Relaxed structures: Ca2CdSb2

Films of Ca2CdSb2 were cut with (010) or (100) faces. Each has the bulk's composition, and bare surfaces. Indices refer to the conventional cell of the ordered crystal (Cmc21). The in-plane lattice was held at the bulk's, and all atoms relaxed.

The (010) surface of Ca2CdSb2 (Cmc21), 8.6 Å film, relaxed in HSE06:
10
Lattice="7.4099 0 0 0 4.6359 0 0 0 19.8333" pbc="T T F"
Sb 1.678 2.318 6.704
Ca 4.782 2.318 6.764
Cd 2.429 0 8.1
Sb 5.357 0 8.714
Ca 0.072 2.318 9.405
Ca 3.777 2.318 10.429
Sb 1.652 0 11.119
Cd 6.134 0 11.733
Ca 1.077 2.318 13.07
Sb 5.383 2.318 13.13

The (010) surface of Ca2CdSb2 (Cmc21), 8.6 Å film, relaxed in PBEsol:
10
Lattice="7.1591 0 0 0 4.6111 0 0 0 19.8333" pbc="T T F"
Sb 1.566 2.306 6.735
Ca 4.681 2.306 6.779
Cd 2.323 0 8.127
Sb 5.198 0 8.718
Ca 0.066 2.306 9.462
Ca 3.645 2.306 10.371
Sb 1.618 0 11.115
Cd 5.903 0 11.707
Ca 1.101 2.306 13.055
Sb 5.146 2.306 13.099

The (010) surface of Ca2CdSb2 (Cmc21), 8.6 Å film, relaxed in r2SCAN:
10
Lattice="7.4283 0 0 0 4.6244 0 0 0 19.8333" pbc="T T F"
Sb 1.686 2.312 6.71
Ca 4.785 2.312 6.769
Cd 2.442 0 8.114
Sb 5.367 0 8.718
Ca 0.073 2.312 9.396
Ca 3.787 2.312 10.437
Sb 1.653 0 11.116
Cd 6.156 0 11.719
Ca 1.071 2.312 13.064
Sb 5.4 2.312 13.123

The (100) surface of Ca2CdSb2 (Cmc21), 9.2 Å film, relaxed in HSE06:
40
Lattice="7.4099 0 0 0 17.4976 0 0 0 19.9168" pbc="T T F"
Sb 5.554 6.194 6.186
Sb 1.849 11.303 6.186
Sb 5.355 1.336 6.406
Sb 1.65 16.161 6.406
Cd 2.577 1.31 6.506
Cd 6.282 16.187 6.506
Ca 3.588 8.5 6.719
Ca 7.293 8.998 6.719
Ca 0.986 5.276 6.828
Ca 4.691 12.222 6.828
Ca 4.938 3.602 8.59
Ca 1.233 13.895 8.59
Ca 0.002 0.534 8.725
Sb 1.712 3.12 8.711
Sb 5.417 14.378 8.711
Ca 3.707 16.964 8.725
Cd 6.043 7.03 8.864
Sb 1.586 7.513 8.909
Sb 5.291 9.985 8.909
Cd 2.338 10.467 8.864
Sb 5.291 1.236 11.008
Sb 1.586 16.262 11.008
Cd 2.338 1.718 11.053
Cd 6.043 15.779 11.053
Sb 5.417 5.629 11.206
Ca 3.707 8.215 11.191
Ca 0.002 9.282 11.191
Sb 1.712 11.868 11.206
Ca 1.233 5.147 11.327
Ca 4.938 12.351 11.327
Ca 4.691 3.473 13.089
Ca 0.986 14.025 13.089
Ca 7.293 0.249 13.198
Ca 3.588 17.248 13.198
Cd 6.282 7.438 13.41
Cd 2.577 10.059 13.41
Sb 1.65 7.412 13.511
Sb 5.355 10.085 13.511
Sb 1.849 2.555 13.731
Sb 5.554 14.943 13.731

The (100) surface of Ca2CdSb2 (Cmc21), 9.2 Å film, relaxed in PBEsol:
40
Lattice="7.1591 0 0 0 17.2656 0 0 0 19.9168" pbc="T T F"
Sb 5.328 6.048 6.224
Sb 1.748 11.217 6.224
Sb 5.194 1.302 6.388
Sb 1.614 15.963 6.388
Cd 2.423 1.377 6.568
Cd 6.003 15.888 6.568
Ca 3.462 8.424 6.731
Ca 7.042 8.842 6.731
Ca 1.093 5.221 6.779
Ca 4.672 12.045 6.779
Ca 4.843 3.545 8.575
Ca 1.263 13.72 8.575
Ca 7.154 0.459 8.723
Ca 3.575 16.806 8.723
Sb 1.547 3.115 8.754
Sb 5.127 14.151 8.754
Cd 5.808 6.931 8.867
Sb 1.554 7.396 8.925
Sb 5.133 9.87 8.925
Cd 2.228 10.335 8.867
Sb 5.133 1.237 10.992
Cd 2.228 1.702 11.05
Cd 5.808 15.564 11.05
Sb 1.554 16.028 10.992
Sb 5.127 5.518 11.163
Ca 3.575 8.174 11.194
Ca 7.154 9.092 11.194
Sb 1.547 11.748 11.163
Ca 1.263 5.088 11.342
Ca 4.843 12.178 11.342
Ca 4.672 3.412 13.137
Ca 1.093 13.854 13.137
Ca 7.042 0.209 13.186
Ca 3.462 17.057 13.186
Cd 6.003 7.256 13.349
Cd 2.423 10.01 13.349
Sb 1.614 7.33 13.529
Sb 5.194 9.935 13.529
Sb 1.748 2.585 13.692
Sb 5.328 14.681 13.692

The (100) surface of Ca2CdSb2 (Cmc21), 9.2 Å film, relaxed in r2SCAN:
40
Lattice="7.4283 0 0 0 17.4642 0 0 0 19.9168" pbc="T T F"
Sb 5.561 6.171 6.202
Sb 1.847 11.293 6.202
Sb 5.371 1.325 6.419
Sb 1.657 16.139 6.419
Cd 2.593 1.315 6.555
Cd 6.308 16.149 6.555
Ca 3.594 8.477 6.737
Ca 7.308 8.987 6.737
Ca 0.985 5.258 6.823
Ca 4.7 12.206 6.823
Ca 4.941 3.606 8.575
Ca 1.227 13.858 8.575
Ca 0.006 0.547 8.735
Sb 1.719 3.126 8.728
Sb 5.433 14.338 8.728
Ca 3.72 16.917 8.735
Cd 6.064 7.024 8.863
Sb 1.587 7.492 8.912
Sb 5.301 9.973 8.912
Cd 2.35 10.44 8.863
Sb 5.301 1.24 11.005
Sb 1.587 16.224 11.005
Cd 2.35 1.708 11.053
Cd 6.064 15.756 11.053
Sb 5.433 5.606 11.188
Ca 3.72 8.185 11.181
Ca 0.006 9.279 11.181
Sb 1.719 11.858 11.188
Ca 1.227 5.126 11.341
Ca 4.941 12.338 11.341
Ca 4.7 3.474 13.094
Ca 0.985 13.99 13.094
Ca 7.308 0.255 13.18
Ca 3.594 17.209 13.18
Cd 6.308 7.417 13.362
Cd 2.593 10.047 13.362
Sb 1.657 7.407 13.498
Sb 5.371 10.057 13.498
Sb 1.847 2.561 13.715
Sb 5.561 14.903 13.715
